La4AsPBr4 (C2/m)

This crystal was built from La2PBr2 (P-3m1) by replacing 50% of the P by As in an ordered pattern.

We optimised the atoms and lattice with plane-wave r2SCAN+D3(BJ), keeping the symmetry. We then ran the hybrid HISS on the result. For comparison we relaxed it with the hybrid HSE06+D3(BJ) and rVV10.

Computing times, on virtual CPUs of a shared AMD EPYC server
Method | k-points | One run
r2SCAN+D3(BJ) | 7×7×7 | 92 s on 2 CPUs
rVV10 | 7×7×7 | 1.8 min on 1 CPU
r2SCAN+SOC | 7×7×7 | 2.8 min on 4 CPUs
HISS | 7×7×7 | 3.2 min on 16 CPUs
HSE06+D3(BJ) | 7×7×7 | 2.4 min on 16 CPUs
One run is the wall time to compute the 10-atom cell from scratch, at fixed geometry with those k-points, plus any analysis of its bands, orbitals and charges, which differs between methods.

The formation energy's elemental references include the Br2 molecule and orthorhombic P. HSE06+D3(BJ): In tests on layered crystals, this functional made a layer's own lattice about 1% too small, and put the layers about 3% too close. HSE06+D3(BJ) tends to make a metal's bands too wide and its moments too large, so a GGA is often nearer to measurement. HISS tends to make a metal's bands too wide and its moments too large, so a GGA is often nearer to measurement. HISS is a doubly range-separated hybrid on PBE, with exact exchange only at middle range. The density of states is a broadened average over interpolated bands, and can be 20% or more from the value at the Fermi level itself.

data_La4AsPBr4
_symmetry_space_group_name_H-M 'C2/m'
_symmetry_Int_Tables_number 12
_cell_length_a 21.428
_cell_length_b 4.286
_cell_length_c 7.419
_cell_angle_alpha 90
_cell_angle_beta 110.25
_cell_angle_gamma 90
loop_
_atom_site_label
_atom_site_fract_x
_atom_site_fract_y
_atom_site_fract_z
As1 0 0 0
P1 0 0.5 0.5
Br1 0.3269 0 0.6597
Br2 0.8244 0 0.1584
La1 0.0819 0 0.42
La2 0.4167 0 0.088

Formation energy (eV/atom): r2SCAN+D3(BJ) gives −2.188, HSE06+D3(BJ) gives −2.153, rVV10 gives −1.969
Volume per atom (Å³): r2SCAN+D3(BJ) gives 31.96, HSE06+D3(BJ) gives 30.35, rVV10 gives 32.35
Bulk modulus (GPa): rVV10 gives 31
Density of states within 0.4 eV of E_F (states/eV per atom): r2SCAN+D3(BJ) gives 0.33, HSE06+D3(BJ) gives 0.26, rVV10 gives 0.36, HISS gives 0.26
Shear modulus (GPa): rVV10 gives 15

It has no band gap in r2SCAN+D3(BJ), and the states at the Fermi level are mainly La d. It has none in HISS or HSE06+D3(BJ) either.

At 0 K, r2SCAN+D3(BJ) finds no imaginary vibration at the zone centre.